Crystal record: MnFe2BGe (I4/mcm)

The starting structure is that of Mn3GeC (I4/mcm), with the Mn on one of its sites replaced by Fe, and C replaced by B.

VASP relaxed the atoms and the lattice in PBE, with PBE PAW potentials (B, Mn_pv, Fe_pv, Ge_d), a 520 eV cutoff, Gaussian smearing of 0.1 eV and 7×7×7 k-points along the computed cell's own vectors. The spins are collinear and spin–orbit coupling is left out, so no moment has an orbital part. An atom's moment is the part within a sphere round it, so the atoms' moments needn't add up to the cell's. In a test, such moments on V to Ni lay typically 0.2 to 0.4 μB from measured ordered moments. In a test, a search of spin orders like the one below ended with antiparallel spins for three in four known antiferromagnets, and with parallel ones for seven in eight ferromagnets.

Computing times, on virtual CPUs of a shared Intel Xeon server
Method | k-points | Work | Runs | Total CPU time
PBE (VASP) | 7×7×7 | 1 cell of 10 atoms, relaxed | 7 | 3 h
A total includes any relaxation, mostly from another method's geometry, and further runs for band edges, spin states, other properties or references, whose cells and meshes can differ.

The PBE formation energy is against the pure elements, each relaxed by the same method, and has no fitted corrections. In a test on known compounds, such values lay typically 0.05 eV per atom from measured enthalpies, and over 0.18 in one case of ten. It doesn't show whether the crystal is stable against other compounds.

Property | Method and value
Net spin moment of the 10-atom cell | PBE gives 10.87 μB
Formation energy | PBE gives −0.067 eV/atom
Volume | PBE gives 11.49 Å³ per atom

In PBE the state given has parallel spins, and no gap or one of under 0.1 eV. Its spins started with sizes of 4 μB on Mn and 3 μB on Fe. The crystal was first relaxed from a start with parallel spins, and two other patterns of signs were then tried at that geometry. The first state is the one given. The nearest other had antiparallel spins that cancel, and lay 28 meV per atom of Fe or Mn above it. An order that wasn't tried may lie lower. The relaxation kept the symmetry of the atoms and their starting spins. Any distortions of under 0.02 Å were then averaged out.

The crystal is tetragonal, I4/mcm (No. 140), with a = 5.243 Å, c = 8.359 Å. These and the sites are of the conventional cell, and the computed one has 10 atoms.

Element | Site | Position | Spin moment in PBE (μB)
B | 4c | 0, 0, 0 | −0.17
Mn | 4a | 0, 0, 1/4 | 2.66
Fe | 8h | 0.1643, 0.3357, 0 | 1.59
Ge | 4b | 0, 1/2, 1/4 | −0.16